Relaxed structures: WS2

One point defect at a time was put into WS2: S vacancy; W vacancy; Li interstitial. The perfect cell has 24 atoms. Its lattice was held, and the atoms relaxed.

A neutral S vacancy in WS2 (P63/mmc), 24-atom cell, relaxed in PBE+D3(BJ) (VASP):
{"group": "P3m1", "cell": {"a": 6.307, "c": 12.131}, "sites": [["S", "1a", 0, 0, 0.8808], ["S", "1c", "2/3", "1/3", 0.1209], ["S", "1c", "2/3", "1/3", 0.3806], ["S", "3d", 0.006, 0.503, 0.8776], ["S", "3d", 0.1663, 0.3327, 0.3806], ["S", "3d", 0.1668, 0.3336, 0.1209], ["S", "3d", 0.5008, 0.0015, 0.62], ["W", "1a", 0, 0, 0.2505], ["W", "1c", "2/3", "1/3", 0.7491], ["W", "3d", 0.0001, 0.5, 0.2508], ["W", "3d", 0.1621, 0.3241, 0.7493]]}

A neutral W vacancy in WS2 (P63/mmc), 24-atom cell, relaxed in PBE+D3(BJ) (VASP):
{"group": "P-6m2", "cell": {"a": 6.307, "c": 12.131}, "sites": [["S", "2g", 0, 0, 0.3703], ["S", "2i", "2/3", "1/3", 0.1255], ["S", "6n", 0, 0.5, 0.3701], ["S", "6n", 0.1674, 0.3347, 0.1291], ["W", "1f", "2/3", "1/3", 0.5], ["W", "3j", 0.0143, 0.5071, 0], ["W", "3k", 0.1667, 0.3334, 0.5]]}

A neutral Li interstitial in WS2 (P63/mmc), 24-atom cell, relaxed in PBE+D3(BJ) (VASP):
{"group": "P-3m1", "cell": {"a": 6.307, "c": 12.131}, "sites": [["Li", "1b", 0, 0, 0.5], ["S", "2d", "1/3", "2/3", 0.1131], ["S", "2d", "1/3", "2/3", 0.377], ["S", "6i", 0.1668, 0.3336, 0.885], ["S", "6i", 0.1691, 0.3382, 0.6258], ["W", "2c", 0, 0, 0.2444], ["W", "6i", 0.0042, 0.5021, 0.2446]]}
